Magnetic moments of V5Si2C (I4/mcm)

The starting structure is that of Fe5BSi2 (I4/mcm), with Fe replaced by V, and B replaced by C.

VASP relaxed the atoms and the lattice in PBE, with PBE PAW potentials (C, Si, V_pv), a 520 eV cutoff, Gaussian smearing of 0.1 eV and 6×6×6 k-points along the computed cell's own vectors. The spins are collinear and spin–orbit coupling is left out, so no moment has an orbital part. An atom's moment is the part within a sphere round it, so the atoms' moments needn't add up to the cell's.

Computing times, on virtual CPUs of a shared server
Method | k-points | Work | Runs | Total CPU time
PBE (VASP) | 6×6×6 | 1 cell of 16 atoms, relaxed | 6 | 2.7 h
A total includes any relaxation, mostly from another method's geometry, and further runs for band edges, spin states, other properties or references, whose cells and meshes can differ.

The PBE formation energy is against the pure elements, each relaxed by the same method, and has no fitted corrections. In a test on known compounds, such values lay typically 0.05 eV per atom from measured enthalpies, and over 0.18 in one case of ten. It doesn't show whether the crystal is stable against other compounds.

Net spin moment of the 16-atom cell: PBE gives 0.00 μB
Formation energy: PBE gives −0.443 eV/atom
Volume: PBE gives 11.91 Å³ per atom

In PBE the state given has no atom with a moment of 0.1 μB or more, and no gap or one of under 0.1 eV. Its spins started with sizes of 2.5 μB on V. The crystal was first relaxed from a start with parallel spins, and two other patterns of signs were then tried at that geometry. Both ended with much the same moments as the first. An order that wasn't tried may lie lower. The relaxation kept the symmetry of the atoms and their starting spins. Any distortions of under 0.02 Å were then averaged out.

The crystal is tetragonal, I4/mcm (No. 140), with a = 9.175 Å, c = 4.527 Å. These and the sites are of the conventional cell, and the computed one has 16 atoms.

Element | Site | Position | Spin moment in PBE (μB)
C | 4a | 0, 0, 1/4 | 0.00
Si | 8h | 0.1680, 0.3320, 0 | 0.00
V | 16k | 0.2000, 0.0681, 0 | 0.00
V | 4b | 0, 1/2, 1/4 | 0.00